Relaxed structures: Cd7ZnSe5Te3

One point defect at a time was put into Cd7ZnSe5Te3: Cd vacancy (site 5 of 7); Cd vacancy (site 6 of 7); Te vacancy (site 3 of 3). The perfect cell has 48 atoms. Its lattice was held, and the atoms relaxed.

Cd7ZnSe5Te3 (P3m1), relaxed in r2SCAN:
{"group": "P3m1", "cell": {"a": 4.406, "c": 28.933}, "sites": [["Cd", "1a", 0, 0, 0.3713], ["Cd", "1a", 0, 0, 0.628], ["Cd", "1a", 0, 0, 0.8859], ["Cd", "1b", "1/3", "2/3", 0.0065], ["Cd", "1b", "1/3", "2/3", 0.2343], ["Cd", "1b", "1/3", "2/3", 0.5076], ["Cd", "1b", "1/3", "2/3", 0.7491], ["Se", "1a", 0, 0, 0.2056], ["Se", "1a", 0, 0, 0.7199], ["Se", "1a", 0, 0, 0.9774], ["Se", "1b", "1/3", "2/3", 0.0986], ["Se", "1b", "1/3", "2/3", 0.5991], ["Te", "1a", 0, 0, 0.4686], ["Te", "1b", "1/3", "2/3", 0.3323], ["Te", "1b", "1/3", "2/3", 0.847], ["Zn", "1a", 0, 0, 0.1207]]}

A neutral Cd vacancy (site 5 of 7) in Cd7ZnSe5Te3 (P3m1), 48-atom cell, spin-polarized, relaxed in r2SCAN:
{"group": "P31m", "cell": {"a": 7.631, "c": 28.933}, "sites": [["Cd", "1a", 0, 0, 0.489], ["Cd", "1a", 0, 0, 0.7668], ["Cd", "1a", 0, 0, 0.9941], ["Cd", "2b", "1/3", "2/3", 0.2565], ["Cd", "2b", "1/3", "2/3", 0.489], ["Cd", "2b", "1/3", "2/3", 0.7665], ["Cd", "2b", "1/3", "2/3", 0.9956], ["Cd", "3c", 0, 0.3164, 0.116], ["Cd", "3c", 0, 0.333, 0.3665], ["Cd", "3c", 0, 0.3331, 0.6276], ["Se", "1a", 0, 0, 0.3993], ["Se", "1a", 0, 0, 0.9016], ["Se", "2b", "1/3", "2/3", 0.3991], ["Se", "2b", "1/3", "2/3", 0.9026], ["Se", "3c", 0, 0.3233, 0.2766], ["Se", "3c", 0, 0.3319, 0.0239], ["Se", "3c", 0, 0.3337, 0.795], ["Te", "1a", 0, 0, 0.1641], ["Te", "1a", 0, 0, 0.6679], ["Te", "2b", "1/3", "2/3", 0.1538], ["Te", "2b", "1/3", "2/3", 0.6677], ["Te", "3c", 0, 0.3333, 0.5306], ["Zn", "3c", 0, 0.3341, 0.8804]]}

A neutral Cd vacancy (site 5 of 7) in Cd7ZnSe5Te3 (P3m1), 48-atom cell, spin-polarized, relaxed in PBEsol:
{"group": "P31m", "cell": {"a": 7.56, "c": 28.681}, "sites": [["Cd", "1a", 0, 0, 0.4887], ["Cd", "1a", 0, 0, 0.7663], ["Cd", "1a", 0, 0, 0.9944], ["Cd", "2b", "1/3", "2/3", 0.2564], ["Cd", "2b", "1/3", "2/3", 0.4884], ["Cd", "2b", "1/3", "2/3", 0.766], ["Cd", "2b", "1/3", "2/3", 0.9964], ["Cd", "3c", 0, 0.314, 0.1171], ["Cd", "3c", 0, 0.3328, 0.3657], ["Cd", "3c", 0, 0.3332, 0.6271], ["Se", "1a", 0, 0, 0.3987], ["Se", "1a", 0, 0, 0.9019], ["Se", "2b", "1/3", "2/3", 0.3982], ["Se", "2b", "1/3", "2/3", 0.9032], ["Se", "3c", 0, 0.3192, 0.2756], ["Se", "3c", 0, 0.3312, 0.0249], ["Se", "3c", 0, 0.3337, 0.795], ["Te", "1a", 0, 0, 0.167], ["Te", "1a", 0, 0, 0.6675], ["Te", "2b", "1/3", "2/3", 0.1543], ["Te", "2b", "1/3", "2/3", 0.6673], ["Te", "3c", 0, 0.3335, 0.5301], ["Zn", "3c", 0, 0.3343, 0.8809]]}

A neutral Cd vacancy (site 6 of 7) in Cd7ZnSe5Te3 (P3m1), 48-atom cell, spin-polarized, relaxed in r2SCAN:
{"group": "P31m", "cell": {"a": 7.631, "c": 28.933}, "sites": [["Cd", "1a", 0, 0, 0.3704], ["Cd", "1a", 0, 0, 0.6281], ["Cd", "2b", "1/3", "2/3", 0.1158], ["Cd", "2b", "1/3", "2/3", 0.3678], ["Cd", "2b", "1/3", "2/3", 0.6289], ["Cd", "3c", 0, 0.6654, 0.4904], ["Cd", "3c", 0, 0.6667, 0.7686], ["Cd", "3c", 0, 0.6698, 0.2457], ["Cd", "3c", 0, 0.6818, 0.9973], ["Se", "1a", 0, 0, 0.0316], ["Se", "1a", 0, 0, 0.2794], ["Se", "1a", 0, 0, 0.7961], ["Se", "2b", "1/3", "2/3", 0.0241], ["Se", "2b", "1/3", "2/3", 0.2762], ["Se", "2b", "1/3", "2/3", 0.7962], ["Se", "3c", 0, 0.6648, 0.3993], ["Se", "3c", 0, 0.6667, 0.9036], ["Te", "1a", 0, 0, 0.5304], ["Te", "2b", "1/3", "2/3", 0.5312], ["Te", "3c", 0, 0.6673, 0.6687], ["Te", "3c", 0, 0.7107, 0.1486], ["Zn", "1a", 0, 0, 0.8824], ["Zn", "2b", "1/3", "2/3", 0.8826]]}

A neutral Cd vacancy (site 6 of 7) in Cd7ZnSe5Te3 (P3m1), 48-atom cell, spin-polarized, relaxed in PBEsol:
{"group": "P31m", "cell": {"a": 7.56, "c": 28.681}, "sites": [["Cd", "1a", 0, 0, 0.3703], ["Cd", "1a", 0, 0, 0.6277], ["Cd", "2b", "1/3", "2/3", 0.1169], ["Cd", "2b", "1/3", "2/3", 0.3668], ["Cd", "2b", "1/3", "2/3", 0.6287], ["Cd", "3c", 0, 0.665, 0.49], ["Cd", "3c", 0, 0.6665, 0.7684], ["Cd", "3c", 0, 0.671, 0.2446], ["Cd", "3c", 0, 0.6825, 0.9983], ["Se", "1a", 0, 0, 0.0341], ["Se", "1a", 0, 0, 0.2791], ["Se", "1a", 0, 0, 0.7963], ["Se", "2b", "1/3", "2/3", 0.0248], ["Se", "2b", "1/3", "2/3", 0.275], ["Se", "2b", "1/3", "2/3", 0.7966], ["Se", "3c", 0, 0.6643, 0.3989], ["Se", "3c", 0, 0.6671, 0.9045], ["Te", "1a", 0, 0, 0.5302], ["Te", "2b", "1/3", "2/3", 0.5312], ["Te", "3c", 0, 0.6675, 0.6686], ["Te", "3c", 0, 0.7186, 0.1476], ["Zn", "1a", 0, 0, 0.883], ["Zn", "2b", "1/3", "2/3", 0.8834]]}

A neutral Te vacancy (site 3 of 3) in Cd7ZnSe5Te3 (P3m1), 48-atom cell, relaxed in r2SCAN:
{"group": "P31m", "cell": {"a": 7.631, "c": 28.933}, "sites": [["Cd", "1a", 0, 0, 0.2677], ["Cd", "1a", 0, 0, 0.4889], ["Cd", "1a", 0, 0, 0.7687], ["Cd", "1a", 0, 0, 0.9918], ["Cd", "2b", "1/3", "2/3", 0.2401], ["Cd", "2b", "1/3", "2/3", 0.4921], ["Cd", "2b", "1/3", "2/3", 0.7662], ["Cd", "2b", "1/3", "2/3", 0.9994], ["Cd", "3c", 0, 0.2419, 0.1186], ["Cd", "3c", 0, 0.3308, 0.6286], ["Cd", "3c", 0, 0.339, 0.3692], ["Se", "1a", 0, 0, 0.3962], ["Se", "1a", 0, 0, 0.9004], ["Se", "2b", "1/3", "2/3", 0.3997], ["Se", "2b", "1/3", "2/3", 0.9054], ["Se", "3c", 0, 0.3253, 0.0265], ["Se", "3c", 0, 0.3357, 0.7958], ["Se", "3c", 0, 0.3407, 0.2764], ["Te", "1a", 0, 0, 0.6692], ["Te", "2b", "1/3", "2/3", 0.1443], ["Te", "2b", "1/3", "2/3", 0.6672], ["Te", "3c", 0, 0.3305, 0.5301], ["Zn", "3c", 0, 0.3373, 0.8815]]}

A neutral Te vacancy (site 3 of 3) in Cd7ZnSe5Te3 (P3m1), 48-atom cell, relaxed in PBEsol:
{"group": "P31m", "cell": {"a": 7.56, "c": 28.681}, "sites": [["Cd", "1a", 0, 0, 0.2673], ["Cd", "1a", 0, 0, 0.4888], ["Cd", "1a", 0, 0, 0.7684], ["Cd", "1a", 0, 0, 0.9919], ["Cd", "2b", "1/3", "2/3", 0.2397], ["Cd", "2b", "1/3", "2/3", 0.492], ["Cd", "2b", "1/3", "2/3", 0.7658], ["Cd", "2b", "1/3", "2/3", 0.9999], ["Cd", "3c", 0, 0.2408, 0.1192], ["Cd", "3c", 0, 0.3307, 0.6283], ["Cd", "3c", 0, 0.3388, 0.369], ["Se", "1a", 0, 0, 0.3962], ["Se", "1a", 0, 0, 0.9004], ["Se", "2b", "1/3", "2/3", 0.3996], ["Se", "2b", "1/3", "2/3", 0.9059], ["Se", "3c", 0, 0.3249, 0.0271], ["Se", "3c", 0, 0.3357, 0.7958], ["Se", "3c", 0, 0.3415, 0.2761], ["Te", "1a", 0, 0, 0.6691], ["Te", "2b", "1/3", "2/3", 0.1437], ["Te", "2b", "1/3", "2/3", 0.667], ["Te", "3c", 0, 0.3304, 0.5302], ["Zn", "3c", 0, 0.3375, 0.882]]}
